Relaxed structures: MnSb

Biaxial strain was applied to MnSb in the (0001) plane. Positive strain is tensile. The atoms and the rest of the lattice relaxed, so that the only stress is the imposed one.

MnSb (P63/mmc), -2% biaxial strain in the (0001) plane, spin-polarized, relaxed in PBE (VASP):
{"group": "P6_3/mmc", "cell": {"a": 4.011, "c": 5.671}, "sites": [["Mn", "2a", 0, 0, 0], ["Sb", "2c", "1/3", "2/3", 0.25]]}

MnSb (P63/mmc), -1% biaxial strain in the (0001) plane, spin-polarized, relaxed in PBE (VASP):
{"group": "P6_3/mmc", "cell": {"a": 4.052, "c": 5.634}, "sites": [["Mn", "2a", 0, 0, 0], ["Sb", "2c", "1/3", "2/3", 0.25]]}

MnSb (P63/mmc), +1% biaxial strain in the (0001) plane, spin-polarized, relaxed in PBE (VASP):
{"group": "P6_3/mmc", "cell": {"a": 4.134, "c": 5.569}, "sites": [["Mn", "2a", 0, 0, 0], ["Sb", "2c", "1/3", "2/3", 0.25]]}

MnSb (P63/mmc), +2% biaxial strain in the (0001) plane, spin-polarized, relaxed in PBE (VASP):
{"group": "P6_3/mmc", "cell": {"a": 4.175, "c": 5.539}, "sites": [["Mn", "2a", 0, 0, 0], ["Sb", "2c", "1/3", "2/3", 0.25]]}

MnSb (P63/mmc), +2% biaxial strain in the (0001) plane, other dimensions held, spin-polarized, relaxed in PBE (VASP):
{"group": "P6_3/mmc", "cell": {"a": 4.175, "c": 5.6}, "sites": [["Mn", "2a", 0, 0, 0], ["Sb", "2c", "1/3", "2/3", 0.25]]}
